Relaxed structures: Ni20B6Sn3

A uniaxial stress strained Ni20B6Sn3 along [111]. Positive strain is tensile. The atoms and the rest of the lattice relaxed, so that the only stress is the imposed one.

Ni20B6Sn3 (Fm-3m), -3% uniaxial strain along [111], spin-polarized, relaxed in r2SCAN (VASP):
{"group": "R-3m", "cell": {"a": 7.561, "c": 17.783}, "sites": [["B", "18h", 0.0343, 0.5172, 0.2416], ["Ni", "6c", 0, 0, 0.3858], ["Ni", "18f", 0, 0.3416, 0], ["Ni", "18h", 0.0281, 0.5141, 0.1278], ["Ni", "18h", 0.1073, 0.5536, 0.5525], ["Sn", "3a", 0, 0, 0], ["Sn", "6c", 0, 0, 0.2478]]}

Ni20B6Sn3 (Fm-3m), -3% uniaxial strain along [111], spin-polarized, relaxed in PBEsol (VASP) (doubtful):
{"group": "R-3m", "cell": {"a": 7.542, "c": 17.737}, "sites": [["B", "18h", 0.0335, 0.5167, 0.2418], ["Ni", "6c", 0, 0, 0.386], ["Ni", "18f", 0, 0.3417, 0], ["Ni", "18h", 0.0276, 0.5138, 0.1278], ["Ni", "18h", 0.1067, 0.5534, 0.5527], ["Sn", "3a", 0, 0, 0], ["Sn", "6c", 0, 0, 0.2478]]}

Ni20B6Sn3 (Fm-3m), -1.5% uniaxial strain along [111], spin-polarized, relaxed in r2SCAN (VASP):
{"group": "R-3m", "cell": {"a": 7.522, "c": 18.058}, "sites": [["B", "18h", 0.0342, 0.5171, 0.2415], ["Ni", "6c", 0, 0, 0.3855], ["Ni", "18f", 0, 0.3414, 0], ["Ni", "18h", 0.0281, 0.514, 0.1282], ["Ni", "18h", 0.1065, 0.5533, 0.5527], ["Sn", "3a", 0, 0, 0], ["Sn", "6c", 0, 0, 0.2488]]}

Ni20B6Sn3 (Fm-3m), -1.5% uniaxial strain along [111], spin-polarized, relaxed in PBEsol (VASP):
{"group": "R-3m", "cell": {"a": 7.502, "c": 18.011}, "sites": [["B", "18h", 0.0335, 0.5168, 0.2417], ["Ni", "6c", 0, 0, 0.3855], ["Ni", "18f", 0, 0.3415, 0], ["Ni", "18h", 0.0278, 0.5139, 0.1281], ["Ni", "18h", 0.1064, 0.5532, 0.5527], ["Sn", "3a", 0, 0, 0], ["Sn", "6c", 0, 0, 0.2488]]}

Ni20B6Sn3 (Fm-3m), +1.5% uniaxial strain along [111], spin-polarized, relaxed in r2SCAN (VASP):
{"group": "R-3m", "cell": {"a": 7.449, "c": 18.608}, "sites": [["B", "18h", 0.0342, 0.5171, 0.2414], ["Ni", "6c", 0, 0, 0.3856], ["Ni", "18f", 0, 0.3411, 0], ["Ni", "18h", 0.0275, 0.5138, 0.1288], ["Ni", "18h", 0.1051, 0.5526, 0.5531], ["Sn", "3a", 0, 0, 0], ["Sn", "6c", 0, 0, 0.2514]]}

Ni20B6Sn3 (Fm-3m), +1.5% uniaxial strain along [111], spin-polarized, relaxed in PBEsol (VASP):
{"group": "R-3m", "cell": {"a": 7.428, "c": 18.559}, "sites": [["B", "18h", 0.0335, 0.5168, 0.2416], ["Ni", "6c", 0, 0, 0.3854], ["Ni", "18f", 0, 0.3411, 0], ["Ni", "18h", 0.0274, 0.5137, 0.1288], ["Ni", "18h", 0.1052, 0.5526, 0.553], ["Sn", "3a", 0, 0, 0], ["Sn", "6c", 0, 0, 0.2514]]}

Ni20B6Sn3 (Fm-3m), +3% uniaxial strain along [111], spin-polarized, relaxed in r2SCAN (VASP):
{"group": "R-3m", "cell": {"a": 7.416, "c": 18.883}, "sites": [["B", "18h", 0.0343, 0.5172, 0.2412], ["Ni", "6c", 0, 0, 0.3859], ["Ni", "18f", 0, 0.341, 0], ["Ni", "18h", 0.027, 0.5135, 0.1292], ["Ni", "18h", 0.1044, 0.5522, 0.5533], ["Sn", "3a", 0, 0, 0], ["Sn", "6c", 0, 0, 0.253]]}

Ni20B6Sn3 (Fm-3m), +3% uniaxial strain along [111], spin-polarized, relaxed in PBEsol (VASP) (doubtful):
{"group": "R-3m", "cell": {"a": 7.395, "c": 18.834}, "sites": [["B", "18h", 0.0337, 0.5168, 0.2415], ["Ni", "6c", 0, 0, 0.3855], ["Ni", "18f", 0, 0.341, 0], ["Ni", "18h", 0.0271, 0.5135, 0.1291], ["Ni", "18h", 0.1055, 0.5527, 0.553], ["Sn", "3a", 0, 0, 0], ["Sn", "6c", 0, 0, 0.253]]}

Ni20B6Sn3 (Fm-3m), +3% uniaxial strain along [111], other dimensions held, spin-polarized, relaxed in r2SCAN (VASP):
{"group": "R-3m", "cell": {"a": 7.485, "c": 18.883}, "sites": [["B", "18h", 0.0347, 0.5173, 0.2411], ["Ni", "6c", 0, 0, 0.3859], ["Ni", "18f", 0, 0.3407, 0], ["Ni", "18h", 0.0275, 0.5137, 0.129], ["Ni", "18h", 0.105, 0.5525, 0.5533], ["Sn", "3a", 0, 0, 0], ["Sn", "6c", 0, 0, 0.2524]]}

Ni20B6Sn3 (Fm-3m), +3% uniaxial strain along [111], other dimensions held, spin-polarized, relaxed in PBEsol (VASP) (doubtful):
{"group": "R-3m", "cell": {"a": 7.465, "c": 18.834}, "sites": [["B", "18h", 0.034, 0.517, 0.2414], ["Ni", "6c", 0, 0, 0.3856], ["Ni", "18f", 0, 0.3407, 0], ["Ni", "18h", 0.0275, 0.5138, 0.129], ["Ni", "18h", 0.1059, 0.5529, 0.5531], ["Sn", "3a", 0, 0, 0], ["Sn", "6c", 0, 0, 0.2523]]}
